Tetragonal Ba2AuAg3Pb4 from first principles

This crystal was derived from Ba2AuAg3Sn4 (P-4m2) by replacing Sn by Pb.

Structure relaxed by r2SCAN in the program VASP. Relaxed separately: PBEsol (VASP), the machine-learned potential PET-OMAD-S and BEEF-vdW (VASP).

Computing times, on virtual CPUs of a shared AMD EPYC server
Method | k-points | One run
r2SCAN (VASP) | 7×7×3 | 4.9 min on 4 CPUs
PBEsol (VASP) | 7×7×3 | 3.4 min on 2 CPUs
BEEF-vdW (VASP) | 7×7×3 | 3.2 min on 8 CPUs
revTPSS (VASP) | 7×7×3 | 10 min on 2 CPUs
PET-OMAD-S | n/a | under 1 s on 1 CPU
One run is the wall time to compute the 10-atom cell from scratch, at fixed geometry with those k-points, plus any analysis of its bands, orbitals and charges, which differs between methods.

A machine-learned potential finds that this structure, once disturbed, distorts and gains at least 7 meV per atom. BEEF-vdW is a GGA with nonlocal correlation for dispersion forces, fitted with surface chemistry in mind. The density of states is a broadened average over interpolated bands, and can be 20% or more from the value at the Fermi level itself.

The crystal is tetragonal (P-4m2). Its primitive cell in fractional coordinates:
a, b, c = 4.951, 4.951, 11.728 Å; α, β, γ = 90°, 90°, 90°
Ag 0 0 0
Ag 0 0.5 0.6341
Ag 0.5 0 0.3659
Pb 0.5 0.5 0.5
Pb 0 0 0.5
Pb 0 0.5 0.875
Pb 0.5 0 0.125
Ba 0 0.5 0.2384
Ba 0.5 0 0.7616
Au 0.5 0.5 0

Property | r2SCAN | PBEsol | PET-OMAD-S | BEEF-vdW
Formation energy (eV/atom) | −0.385 | −0.321 | −0.299 | −0.296
Volume per atom (Å³) | 28.74 | 27.67 | 27.83 | 30.94
Density of states at E_F (states/eV per atom) | 0.50 | 0.51 | n/a | 0.54

It has no band gap in r2SCAN.

At 0 K, PET-OMAD-S finds it unstable, with imaginary vibration at the zone centre (down to 27i cm⁻¹).